Relaxed structures: Ta

Hydrostatic pressure was applied to Ta. The atoms and the lattice relaxed at each pressure.

Ta (Im-3m), relaxed in revPBE (GPAW):
{"group": "Im-3m", "cell": {"a": 3.334}, "sites": [["Ta", "2a", 0, 0, 0]]}

Ta (Im-3m), at 1.5 GPa, relaxed in PBEsol (VASP):
{"group": "Im-3m", "cell": {"a": 3.275}, "sites": [["Ta", "2a", 0, 0, 0]]}

Ta (Im-3m), at 1.5 GPa, relaxed in revPBE (GPAW):
{"group": "Im-3m", "cell": {"a": 3.325}, "sites": [["Ta", "2a", 0, 0, 0]]}

Ta (Im-3m), at 1.5 GPa, relaxed in SCAN (GPAW):
{"group": "Im-3m", "cell": {"a": 3.27}, "sites": [["Ta", "2a", 0, 0, 0]]}

Ta (Im-3m), at 3 GPa, relaxed in PBEsol (VASP):
{"group": "Im-3m", "cell": {"a": 3.267}, "sites": [["Ta", "2a", 0, 0, 0]]}

Ta (Im-3m), at 3 GPa, relaxed in revPBE (GPAW):
{"group": "Im-3m", "cell": {"a": 3.317}, "sites": [["Ta", "2a", 0, 0, 0]]}

Ta (Im-3m), at 3 GPa, relaxed in SCAN (GPAW):
{"group": "Im-3m", "cell": {"a": 3.263}, "sites": [["Ta", "2a", 0, 0, 0]]}

Ta (Im-3m), at 4.5 GPa, relaxed in PBEsol (VASP):
{"group": "Im-3m", "cell": {"a": 3.26}, "sites": [["Ta", "2a", 0, 0, 0]]}

Ta (Im-3m), at 4.5 GPa, relaxed in revPBE (GPAW):
{"group": "Im-3m", "cell": {"a": 3.309}, "sites": [["Ta", "2a", 0, 0, 0]]}

Ta (Im-3m), at 4.5 GPa, relaxed in SCAN (GPAW):
{"group": "Im-3m", "cell": {"a": 3.255}, "sites": [["Ta", "2a", 0, 0, 0]]}
